Orthorhombic Hf3TiAu6 from first principles

This crystal was built from Hf2Pt3 (I4/mmm) by replacing 25% of the Hf by Ti in an ordered pattern, then replacing Pt by Au.

Method
r2SCAN: meta-GGA DFT (VASP), gave the structure
PBEsol: plane-wave DFT (VASP), relaxed for itself
PET-OMat-S: machine-learned potential, relaxed for itself
LDA: plane-wave DFT (GPAW), at the r2SCAN geometry

Computing times, on virtual CPUs of a shared Intel Xeon server
Method | k-points | One run
r2SCAN (VASP) | 7×7×7 | not given
r2SCAN (GPAW) | 7×7×7 | 16 min on 8 CPUs
PBEsol (VASP) | 7×7×7 | not given
LDA (GPAW) | 7×7×7 | 8.8 min on 6 CPUs
r2SCAN+rVV10 (VASP) | 7×7×7 | not given
PET-OMat-S | n/a | under 1 s on 1 CPU
PBEsol+DMFT (w2dynamics) | 8×8×8 | not given
One run is the wall time to compute the 10-atom cell from scratch, at fixed geometry with those k-points, plus any analysis of its bands, orbitals and charges, which differs between methods. DMFT's k-points and times are for primitive cells, which can have fewer atoms, and one run covers its bands and all the iterations of its loop.

A machine-learned potential finds that this structure, once disturbed, distorts and gains at least 9 meV per atom. r2SCAN tends to overstate a metal's moments. The density of states is a broadened average over interpolated bands, and can be 20% or more from the value at the Fermi level itself. The spins were started parallel, and another order may lie lower.

Structure
data_Hf3TiAu6
_symmetry_space_group_name_H-M 'Amm2'
_symmetry_Int_Tables_number 38
_cell_length_a 4.941
_cell_length_b 4.942
_cell_length_c 15.05
_cell_angle_alpha 90
_cell_angle_beta 90
_cell_angle_gamma 90
loop_
_atom_site_label
_atom_site_fract_x
_atom_site_fract_y
_atom_site_fract_z
Ti1 0 0 0.3937
Hf1 0.5 0 0.8933
Hf2 0.5 0 0.1072
Hf3 0 0 0.6033
Au1 0 0 0.0001
Au2 0.5 0 0.5014
Au3 0 0 0.1997
Au4 0.5 0 0.699
Au5 0.5 0 0.3018
Au6 0 0 0.8005

Stability
At 0 K, PET-OMat-S finds it unstable, with imaginary vibration at the zone centre (down to 40i cm⁻¹).

Properties
Property | r2SCAN | PBEsol | PET-OMat-S | LDA
Formation energy (eV/atom) | −0.539 | −0.528 | −0.501 | n/a
Spin moment per atom (μB) | 0.17 | 0.07 | n/a | 0.00
Volume per atom (Å³) | 18.38 | 17.91 | 18.72 | n/a
Density of states at E_F (states/eV per atom) | 0.51 | 0.79 | n/a | 0.86

It has no band gap in r2SCAN, and the states at the Fermi level are mainly Hf d and Ti d. Dynamical mean-field theory (PBEsol+DMFT in w2dynamics; U = 3.7 eV and J = 0.57 eV on Ti d) describes the paramagnet at 600 K. Such results depend on U and J. The paramagnet is a Fermi liquid. It has a mass enhancement of 1.3 and unscreened d moments of up to 0.8 μB.